Relaxed structures: HfWO5

The amount of N in HfWO5 was varied, by putting it in place of one O atom (site 3 of 6) in cells of 28 and 14 atoms. In each cell the atoms and the lattice relaxed.

HfWO5 (Pmm2), relaxed in RPBE (SIESTA):
{"group": "Pmm2", "cell": {"a": 3.888, "b": 13.487, "c": 3.956}, "sites": [["Hf", "2h", 0.5, 0.3551, 0.0152], ["O", "1a", 0, 0, 0.0079], ["O", "1d", 0.5, 0.5, 0.0149], ["O", "2g", 0, 0.138, 0.5021], ["O", "2g", 0, 0.2844, 0.0081], ["O", "2h", 0.5, 0.1468, 0.9983], ["O", "2h", 0.5, 0.3315, 0.5139], ["W", "2g", 0, 0.1419, 0.951]]}

N substituting for O (site 3 of 6) in HfWO5 (Pmm2), 5% N, spin-polarized, relaxed in PBEsol (VASP):
28
Lattice="-3.8485 -0.0013 -3.9249 3.8485 -0.0013 -3.9249 0 -13.1334 -0.0043" pbc="T T T"
O 0 -13.102 -7.853
O 0 -9.325 -7.806
O 0 -3.843 -7.8
O 0 -11.277 -5.903
N 0 -1.818 -5.9
O -1.932 -8.792 -5.827
O 1.932 -8.792 -5.827
O -1.957 -4.363 -5.829
O 1.957 -4.363 -5.829
W 0 -1.887 -4.159
W 0 -11.253 -4.13
O 0 -13.092 -3.899
O -1.924 -11.097 -3.942
O 1.924 -11.097 -3.942
O 0 -9.317 -3.9
Hf -1.924 -8.505 -3.859
Hf 1.924 -8.505 -3.859
O -1.915 -6.57 -3.859
O 1.915 -6.57 -3.859
Hf -1.913 -4.633 -3.862
Hf 1.913 -4.633 -3.862
O 0 -3.85 -3.917
O -1.938 -2.058 -3.923
O 1.938 -2.058 -3.923
O 0 -11.254 -1.979
O 0 -1.816 -1.932
W 0 -11.254 -0.206
W 0 -1.915 -0.152
